Orthorhombic Sc2Ga2P2SbAs from first principles

Sc2Ga2P2SbAs was derived from InGaPAs (Pmm2; itself made from GaAs by substitution) by making a 1 + 1 superlattice of As and Sb (001) planes ({001} on the underlying tetragonal axes), then replacing In by Sc.

VASP relaxed the cell in PBE, with PBE PAW potentials (P, Sc_sv, Ga_d, As, Sb), a 450 eV cutoff, Gaussian smearing of 0.1 eV. A copy was also relaxed with the machine-learned potential SevenNet-0.

Computing times, on virtual CPUs of a shared server
Method | k-points | One run
PBE (VASP) | 9×8×3 | 4.6 min on 1 CPU
SevenNet-0 | n/a | under 1 s on 1 CPU
One run is the wall time to compute the 8-atom cell from scratch, at fixed geometry with those k-points, plus any analysis of its bands, orbitals and charges, which differs between methods.

The density of states is a broadened average over interpolated bands, and can be 20% or more from the value at the Fermi level itself. The formation energy's elemental references include orthorhombic P.

The crystal is orthorhombic (Pmm2). Its primitive cell in extended XYZ format, in Å:
8
Lattice="4.0421 0 0 0 4.2419 0 0 0 12.3226" pbc="T T T"
P 2.021 0 1.334
P 2.021 0 7.743
Ga 0 0 12.296
Ga 0 0 6.401
Sb 0 2.121 4.786
As 0 2.121 10.898
Sc 2.021 2.121 2.787
Sc 2.021 2.121 9.205

Formation energy (eV/atom): PBE gives −0.474, SevenNet-0 gives −0.539
Volume per atom (Å³): PBE gives 26.41, SevenNet-0 gives 26.05
Density of states at E_F (states/eV per atom): PBE gives 0.14

It has no band gap in PBE, and the states at the Fermi level are mainly Sc d and Sb p.

At 0 K, SevenNet-0 finds a vibration that is very soft or unstable.